Relaxed structures: Sr2ZrHfO6

The crystal structure of Sr2ZrHfO6 was changed from Amm2 to P4mm, Cm or I4/m. The composition was held, and the atoms and the lattice relaxed within each structure's symmetry.

Sr2ZrHfO6 (Amm2), started as Amm2, unstable to distortion according to a learned potential, relaxed in PBEsol (Quantum ESPRESSO):
{"group": "Amm2", "cell": {"a": 8.225, "b": 5.812, "c": 5.863}, "sites": [["Hf", "2b", 0.5, 0, 0.4993], ["O", "4c", 0.251, 0, 0.5228], ["O", "4d", 0, 0.239, 0.7712], ["O", "4e", 0.5, 0.2427, 0.7648], ["Sr", "4c", 0.2508, 0, 0.9705], ["Zr", "2a", 0, 0, 0.4999]]}
